Crystal record: CuGaSTe (R3m)

CuGaSTe was modelled from LiGaSTe (R3m; itself made from Zn2SSe by substitution) by replacing Li by Cu.

The geometry is from PBEsol (VASP, 520 eV cutoff) under symmetry constraints. Values from the machine-learned potential PET-MAD-S 1.6+D3(BJ) follow a separate relaxation.

Computing times, on virtual CPUs of a shared server
Method | k-points | One run
PBEsol (VASP) | 8×8×8 | 2.3 min on 1 CPU
PET-MAD-S 1.6+D3(BJ) | n/a | under 1 s on 1 CPU
One run is the wall time to compute the 4-atom cell from scratch, at fixed geometry with those k-points, plus any analysis of its bands, orbitals and charges, which differs between methods.

Spin-orbit coupling is left out of the properties listed below, though the crystal holds Te. The formation energy's elemental references include the S8 molecule.

The crystal is trigonal (R3m). Its primitive cell in extended XYZ format, in Å:
4
Lattice="-3.9691 0 0 1.9846 -3.4374 0 1.9846 1.1458 6.5304" pbc="T T T"
Cu 1.985 -1.146 3.619
S 0 -2.292 3.96
Ga 0 -2.292 6.173
Te -1.985 -1.146 0.942

Ga has 1 S at 2.21 and 3 Te at 2.63 Å; Cu has 3 S at 2.32 and 1 Te at 2.68 Å.

Property | Method and value
Band gap (eV) | PBEsol gives 0.06
Formation energy (eV/atom) | PBEsol gives −0.345, PET-MAD-S 1.6+D3(BJ) gives −0.469
Volume per atom (Å³) | PBEsol gives 22.27, PET-MAD-S 1.6+D3(BJ) gives 22.43
Bulk modulus (GPa) | PET-MAD-S 1.6+D3(BJ) gives 60

At 0 K, PET-MAD-S 1.6+D3(BJ) finds no imaginary vibration in a supercell of 32 atoms.